Relaxed structures: Fe3Ni

Biaxial strain was applied to Fe3Ni in the (111) plane. Positive strain is tensile. The atoms and the rest of the lattice relaxed, so that the only stress is the imposed one.

Fe3Ni (Pm-3m), -1.2% biaxial strain in the (111) plane, spin-polarized, relaxed in PBEsol (VASP):
{"group": "R-3m", "cell": {"a": 4.867, "c": 6.055}, "sites": [["Fe", "9e", 0, 0.5, 0], ["Ni", "3a", 0, 0, 0]]}

Fe3Ni (Pm-3m), -2.4% biaxial strain in the (111) plane, spin-polarized, relaxed in PBEsol (VASP):
{"group": "R-3m", "cell": {"a": 4.808, "c": 6.084}, "sites": [["Fe", "9e", 0, 0.5, 0], ["Ni", "3a", 0, 0, 0]]}

Fe3Ni (Pm-3m), -3.6% biaxial strain in the (111) plane, spin-polarized, relaxed in PBEsol (VASP):
{"group": "R-3m", "cell": {"a": 4.749, "c": 6.112}, "sites": [["Fe", "9e", 0, 0.5, 0], ["Ni", "3a", 0, 0, 0]]}

Fe3Ni (Pm-3m), -3.6% biaxial strain in the (111) plane, other dimensions held, spin-polarized, relaxed in PBEsol (VASP):
{"group": "R-3m", "cell": {"a": 4.749, "c": 6.033}, "sites": [["Fe", "9e", 0, 0.5, 0], ["Ni", "3a", 0, 0, 0]]}
